Relaxed structures: Zr11ScNb2Rh10

A second Sc atom was put on Zr sites at different distances from the first, in Sc-doped Zr6NbRh5. All runs used one cell of 24 atoms, in which the atoms and the lattice relaxed.

Zr11ScNb2Rh10 (Cm), relaxed in r2SCAN:
{"group": "Cm", "cell": {"a": 8.142, "b": 13.802, "c": 8.141, "beta": 110.64}, "sites": [["Nb", "2a", 0.2491, 0.5, 0.7473], ["Nb", "2a", 0.2527, 0, 0.2508], ["Rh", "2a", 0.0004, 0, 0.4998], ["Rh", "2a", 0.0007, 0.5, 0.9994], ["Rh", "4b", 0.0011, 0.3311, 0.4993], ["Rh", "4b", 0.2489, 0.331, 0.2507], ["Rh", "4b", 0.2507, 0.1681, 0.7499], ["Rh", "4b", 0.4981, 0.3324, 0.0013], ["Sc", "2a", 0.3713, 0.5, 0.128], ["Zr", "2a", 0.1247, 0, 0.875], ["Zr", "2a", 0.1274, 0.5, 0.3727], ["Zr", "2a", 0.3766, 0, 0.6245], ["Zr", "4b", 0.1238, 0.1662, 0.3739], ["Zr", "4b", 0.126, 0.333, 0.8764], ["Zr", "4b", 0.375, 0.1668, 0.1249], ["Zr", "4b", 0.3751, 0.333, 0.625]]}

Zr11ScNb2Rh10 (Cm), relaxed in PBEsol:
{"group": "Cm", "cell": {"a": 8.065, "b": 13.692, "c": 8.062, "beta": 110.52}, "sites": [["Nb", "2a", 0.2491, 0.5, 0.7477], ["Nb", "2a", 0.2524, 0, 0.2507], ["Rh", "2a", 0.0004, 0, 0.4997], ["Rh", "2a", 0.0007, 0.5, 0.9996], ["Rh", "4b", 0.0009, 0.3314, 0.4994], ["Rh", "4b", 0.2492, 0.3315, 0.2505], ["Rh", "4b", 0.2505, 0.1678, 0.7499], ["Rh", "4b", 0.4982, 0.3327, 0.0013], ["Sc", "2a", 0.3715, 0.5, 0.1278], ["Zr", "2a", 0.1248, 0, 0.875], ["Zr", "2a", 0.1272, 0.5, 0.373], ["Zr", "2a", 0.3763, 0, 0.6246], ["Zr", "4b", 0.124, 0.1663, 0.374], ["Zr", "4b", 0.1257, 0.3329, 0.8762], ["Zr", "4b", 0.3751, 0.1669, 0.1248], ["Zr", "4b", 0.3751, 0.333, 0.6249]]}

Zr5ScNbRh5 (P1), close pair, relaxed in r2SCAN:
24
Lattice="-2.3082 -3.3299 -6.8931 2.3081 3.3615 -6.9083 4.6179 -6.6925 0.0152" pbc="T T T"
Zr 2.324 -5.001 -11.501
Zr 2.322 -1.649 -11.481
Rh 0.012 0.039 -11.477
Rh 2.322 -6.652 -9.216
Zr 4.617 -4.974 -9.194
Rh 2.306 -3.33 -9.232
Zr -0.012 -1.647 -9.202
Rh 2.293 0.028 -9.218
Sc 2.299 -8.309 -6.9
Zr 2.315 -5.035 -6.886
Nb 4.603 -3.363 -6.865
Nb 0.018 -3.341 -6.894
Zr 2.318 -1.679 -6.914
Rh 0.002 0 -6.897
Rh 4.611 0.014 -6.898
Zr 2.303 1.688 -6.897
Rh 2.309 -6.667 -4.569
Zr 4.604 -5.013 -4.567
Rh 2.3 -3.339 -4.559
Zr -0.014 -1.663 -4.596
Rh 2.308 -0.003 -4.583
Rh 4.625 -6.672 -2.306
Sc 2.319 -4.991 -2.301
Zr 2.31 -1.681 -2.295

Zr5ScNbRh5 (P1), close pair, relaxed in PBEsol:
24
Lattice="-2.2912 -3.2965 -6.8369 2.2914 3.3243 -6.8504 4.583 -6.621 0.0133" pbc="T T T"
Zr 2.305 -4.95 -11.405
Zr 2.304 -1.636 -11.39
Rh 0.011 0.036 -11.388
Rh 2.291 -3.295 -9.152
Rh 2.301 -6.588 -9.137
Zr 4.583 -4.928 -9.119
Zr -0.01 -1.632 -9.126
Rh 2.281 0.023 -9.14
Zr 2.301 -1.66 -6.855
Sc 2.282 -8.224 -6.842
Zr 2.297 -4.98 -6.832
Nb 0.015 -3.305 -6.838
Nb 4.57 -3.325 -6.813
Rh 0.002 -0.001 -6.84
Rh 4.577 0.011 -6.843
Zr 2.286 1.669 -6.842
Zr -0.012 -1.644 -4.556
Rh 2.291 -6.598 -4.534
Zr 4.571 -4.961 -4.533
Rh 2.284 -3.305 -4.527
Rh 2.292 -0.002 -4.547
Rh 4.586 -6.598 -2.283
Sc 2.301 -4.941 -2.283
Zr 2.292 -1.663 -2.276

Zr5ScNbRh5 (P1), far pair, relaxed in r2SCAN:
24
Lattice="-2.3079 -3.3269 -6.8889 2.3105 3.3657 -6.9084 4.617 -6.6915 0.0178" pbc="T T T"
Rh 4.619 -6.646 -11.463
Zr 2.321 -5.009 -11.489
Zr 2.311 -1.643 -11.486
Rh 2.312 -6.656 -9.194
Zr 4.616 -4.984 -9.183
Rh 2.298 -3.323 -9.232
Zr -0.022 -1.641 -9.206
Rh 2.31 0.03 -9.216
Sc 2.307 -8.298 -6.878
Zr 2.323 -5.023 -6.867
Nb 0.019 -3.339 -6.888
Nb 4.598 -3.321 -6.923
Zr 2.312 -1.667 -6.902
Rh 0.003 0.013 -6.897
Zr 2.298 1.701 -6.887
Sc 4.62 -5.029 -4.562
Rh 2.311 -3.349 -4.556
Zr -0.009 -1.646 -4.597
Rh 2.32 0 -4.582
Rh 2.298 -6.678 -4.549
Zr 2.334 -5.009 -2.297
Zr 2.313 -1.664 -2.299
Rh 0.011 0.018 -2.317
Rh 2.305 -3.341 0.007

Zr5ScNbRh5 (P1), far pair, relaxed in PBEsol:
24
Lattice="-2.2911 -3.2947 -6.8345 2.2934 3.3265 -6.8506 4.5819 -6.6194 0.0145" pbc="T T T"
Rh 4.581 -6.582 -11.377
Zr 2.301 -4.957 -11.398
Zr 2.293 -1.631 -11.396
Rh 2.282 -3.292 -9.153
Rh 2.294 -6.595 -9.121
Zr 4.581 -4.938 -9.114
Zr -0.019 -1.627 -9.13
Rh 2.293 0.025 -9.14
Nb 4.565 -3.289 -6.863
Sc 2.29 -8.214 -6.825
Zr 2.304 -4.97 -6.817
Nb 0.017 -3.305 -6.833
Zr 2.294 -1.649 -6.845
Rh 0.002 0.011 -6.839
Zr 2.28 1.679 -6.833
Zr -0.008 -1.631 -4.559
Rh 2.284 -6.608 -4.521
Sc 4.584 -4.976 -4.528
Rh 2.296 -3.315 -4.524
Rh 2.299 0.002 -4.546
Zr 2.313 -4.958 -2.279
Zr 2.295 -1.649 -2.282
Rh 0.009 0.018 -2.293
Rh 2.288 -3.306 0.005
